Relaxed structures: Ag2O

Films of Ag2O with (111) faces were cut to different thicknesses. Each has the bulk's composition, and bare surfaces. The in-plane lattice was held at the bulk's, and all atoms relaxed.

The (111) surface of Ag2O (Pn-3m), 5.4 Å film, relaxed in r2SCAN (VASP):
12
Lattice="6.7232 0 0 -3.3616 5.8224 0 0 0 17.0735" pbc="T T F"
O 0 3.882 6.451
Ag 3.362 1.941 7.131
Ag 0 1.994 7.209
Ag -1.634 4.825 7.209
Ag 1.634 4.825 7.209
O 0 0 7.774
O 3.362 1.941 9.299
Ag 0 0 9.942
Ag -1.634 2.938 9.864
Ag 1.634 2.938 9.864
Ag 0 5.769 9.864
O 0 3.882 10.622

The (111) surface of Ag2O (Pn-3m), 5.4 Å film, relaxed in LDA (CP2K):
12
Lattice="6.6067 0 0 -3.3033 5.7216 0 0 0 17.0735" pbc="T T F"
O 0 3.814 6.476
Ag 3.303 1.907 7.122
Ag 0 1.972 7.286
Ag -1.595 4.735 7.286
Ag 1.595 4.735 7.286
O 0 0 7.829
O 3.303 1.907 9.244
Ag -1.595 2.893 9.788
Ag 1.595 2.893 9.788
Ag 0 5.656 9.788
Ag 0 0 9.952
O 0 3.814 10.598

The (111) surface of Ag2O (Pn-3m), 8.1 Å film, relaxed in r2SCAN (VASP):
18
Lattice="6.7232 0 0 -3.3616 5.8224 0 0 0 19.7891" pbc="T T F"
O 0 3.882 6.513
Ag 3.362 1.941 7.021
Ag 0 2.005 7.292
Ag -1.625 4.82 7.292
Ag 1.625 4.82 7.292
O 0 0 7.817
O 3.362 1.941 9.158
Ag 0 0 9.895
Ag 3.362 0 9.895
Ag -1.681 2.911 9.895
Ag 1.681 2.911 9.895
O 0 3.882 10.631
O 0 0 11.972
Ag 1.736 1.003 12.498
Ag 4.987 1.003 12.498
Ag 3.362 3.817 12.498
Ag 0 3.882 12.768
O 3.362 1.941 13.277

The (111) surface of Ag2O (Pn-3m), 8.1 Å film, relaxed in LDA (CP2K):
18
Lattice="6.6067 0 0 -3.3033 5.7216 0 0 0 19.7891" pbc="T T F"
O 0 3.814 6.556
Ag 3.303 1.907 7.062
Ag 0 1.99 7.393
Ag -1.58 4.727 7.393
Ag 1.58 4.727 7.393
O 0 0 7.858
O 3.303 1.907 9.158
Ag 0 0 9.895
Ag 3.303 0 9.895
Ag -1.652 2.861 9.895
Ag 1.652 2.861 9.895
O 0 3.814 10.631
O 0 0 11.931
Ag 1.723 0.995 12.396
Ag 4.883 0.995 12.396
Ag 3.303 3.732 12.396
Ag 0 3.814 12.727
O 3.303 1.907 13.233

The (111) surface of Ag2O (Pn-3m), 10.9 Å film, relaxed in r2SCAN (VASP):
24
Lattice="6.7232 0 0 -3.3616 5.8224 0 0 0 22.5048" pbc="T T F"
O 0 3.882 6.473
Ag 3.362 1.941 7.053
Ag 0 2.007 7.247
Ag -1.623 4.819 7.247
Ag 1.623 4.819 7.247
O 0 0 7.747
O 3.362 1.941 9.196
Ag 0 0 9.819
Ag 3.362 0.012 9.942
Ag 1.691 2.905 9.942
Ag 5.032 2.905 9.942
O 0 3.882 10.627
O 0 0 11.877
Ag 1.691 0.977 12.563
Ag 5.032 0.977 12.563
Ag 3.362 3.869 12.563
Ag 0 3.882 12.686
O 3.362 1.941 13.309
O 0 3.882 14.757
Ag 0 1.874 15.258
Ag -1.738 4.885 15.258
Ag 1.738 4.885 15.258
Ag 3.362 1.941 15.452
O 0 0 16.032

The (111) surface of Ag2O (Pn-3m), 10.9 Å film, relaxed in LDA (CP2K):
24
Lattice="6.6067 0 0 -3.3033 5.7216 0 0 0 22.5048" pbc="T T F"
O 0 3.814 6.567
Ag 3.303 1.907 7.099
Ag 0 1.992 7.4
Ag -1.578 4.725 7.4
Ag 1.578 4.725 7.4
O 0 0 7.841
O 3.303 1.907 9.201
Ag 0 0 9.872
Ag 3.303 0.018 9.954
Ag 1.667 2.852 9.954
Ag 4.939 2.852 9.954
O 0 3.814 10.614
O 0 0 11.89
Ag 1.667 0.963 12.551
Ag 4.939 0.963 12.551
Ag 0 3.814 12.633
Ag 3.303 3.796 12.551
O 3.303 1.907 13.303
O 0 3.814 14.663
Ag 0 1.822 15.105
Ag -1.725 4.81 15.105
Ag 1.725 4.81 15.105
Ag 3.303 1.907 15.406
O 0 0 15.938
